Trigonal CaLa2PbO6 from first principles

CaLa2PbO6 was derived from CaLa2GeO6 (R-3) by replacing Ge by Pb.

Structure relaxed by HSE06 in the program VASP. Relaxed separately: r2SCAN (VASP).

Computing times, on virtual CPUs of a shared Intel Xeon server
Method | k-points | One run
HSE06 (VASP) | 2×2×2 | 6.6 min on 2 CPUs
r2SCAN (VASP) | 6×6×6 | 3.9 min on 4 CPUs
rSCAN (VASP) | 6×6×6 | 5.8 min on 2 CPUs
DD-r2SCANH (VASP) | 3×3×3 | 2.8 min on 12 CPUs
RPA@r2SCAN (VASP) | n/a | 2.5 h on 16 CPUs
HSE06+BSE (VASP) | 5×5×5 | 20 min on 16 CPUs
One run is the wall time to compute the 10-atom cell from scratch, at fixed geometry with those k-points, plus any analysis of its bands, orbitals and charges, which differs between methods. One run of DD-r2SCANH (VASP) leaves out the run for its permittivity. Semilocal runs correct the energies, forces and stresses of HSE06 (VASP) for a coarse k-mesh, and a single run's time leaves them out. The time of a method with +BSE in its name includes its semilocal bands and screening, but not the run whose gap it borrows. The RPA's time for a cell covers about twenty starts of its program, on the primitive cell and several k-meshes, which count as one run.

Spin-orbit coupling is left out of the properties listed below, though the crystal holds Pb. The HSE06 k-mesh is coarse, which can put its gap about 0.1 eV off.

The crystal is trigonal (R-3). Its primitive cell in JSON:
{"lattice_angstrom": [[3.021, 1.7442, 4.8981], [-3.021, 1.7442, 4.8981], [0.0, -3.4884, 4.8981]], "species": ["O", "O", "O", "O", "O", "O", "Ca", "Pb", "La", "La"], "fractional": [[0.2908, 0.6248, 0.8546], [0.7092, 0.3752, 0.1454], [0.8546, 0.2908, 0.6248], [0.1454, 0.7092, 0.3752], [0.6248, 0.8546, 0.2908], [0.3752, 0.1454, 0.7092], [0.0, 0.0, 0.0], [0.5, 0.5, 0.5], [0.2739, 0.2739, 0.2739], [0.7261, 0.7261, 0.7261]]}

At 0 K, PBEsol in the program VASP finds no imaginary vibration at the zone centre. The RPA's numerical error is about 5 meV per atom in a crystal with a clear gap and 15 in one without, or at times three times that, so it doesn't resolve smaller differences. In RPA@r2SCAN (VASP), at the HSE06 geometry, this crystal's formation energy from the elements is −2.748 eV/atom.

Property | Method and value
Band gap (eV) | HSE06 gives 4.21, r2SCAN gives 3.12
Formation energy (eV/atom) | HSE06 gives −2.666, r2SCAN gives −2.847
Volume per atom (Å³) | HSE06 gives 15.49, r2SCAN gives 15.51
Bulk modulus (GPa) | HSE06 gives 90, r2SCAN gives 88

In HSE06 the gap is indirect; the valence edge is mainly O p; the conduction edge is mainly Pb s and O p. PBEsol in the program GPAW has no result, as it didn't converge within the allowed steps. LDA in the program GPAW has no result, as it didn't converge within the allowed steps.